Relaxed structures: FeBO3

In FeBO3, one Fe atom in 8 was replaced by Mg, Ni or Zn. All runs used one cell of 40 atoms, in which the atoms and the lattice relaxed.

Mg substituting for Fe in FeBO3 (R-3c), 1 in 8, spin-polarized, relaxed in PBE (Quantum ESPRESSO):
{"group": "R-3", "cell": {"a": 9.31, "c": 14.671}, "sites": [["B", "6c", 0, 0, 0.2501], ["B", "18f", 0.0004, 0.4967, 0.2477], ["Fe", "3b", 0, 0, 0.5], ["Fe", "9d", 0, 0.5, 0.5], ["Fe", "9e", 0, 0.5, 0], ["Mg", "3a", 0, 0, 0], ["O", "18f", 0.0004, 0.8514, 0.7493], ["O", "18f", 0.0019, 0.3551, 0.7495], ["O", "18f", 0.0149, 0.8278, 0.089], ["O", "18f", 0.0154, 0.1823, 0.583]]}

Ni substituting for Fe in FeBO3 (R-3c), 1 in 8, spin-polarized, relaxed in PBE (Quantum ESPRESSO):
{"group": "R-3", "cell": {"a": 9.299, "c": 14.601}, "sites": [["B", "6c", 0, 0, 0.2501], ["B", "18f", 0.0015, 0.5014, 0.7504], ["Fe", "3b", 0, 0, 0.5], ["Fe", "9d", 0, 0.5, 0.5], ["Fe", "9e", 0, 0.5, 0], ["Ni", "3a", 0, 0, 0], ["O", "18f", 0.0007, 0.1492, 0.2503], ["O", "18f", 0.0013, 0.3522, 0.75], ["O", "18f", 0.0156, 0.831, 0.0842], ["O", "18f", 0.0183, 0.1846, 0.5828]]}

Zn substituting for Fe in FeBO3 (R-3c), 1 in 8, spin-polarized, relaxed in PBE (Quantum ESPRESSO):
{"group": "R-3", "cell": {"a": 9.315, "c": 14.673}, "sites": [["B", "6c", 0, 0, 0.25], ["B", "18f", 0.0006, 0.4974, 0.2481], ["Fe", "3b", 0, 0, 0.5], ["Fe", "9d", 0, 0.5, 0.5], ["Fe", "9e", 0, 0.5, 0], ["O", "18f", 0.0005, 0.8515, 0.7494], ["O", "18f", 0.0017, 0.3548, 0.7493], ["O", "18f", 0.0147, 0.8272, 0.089], ["O", "18f", 0.0157, 0.1826, 0.5831], ["Zn", "3a", 0, 0, 0]]}
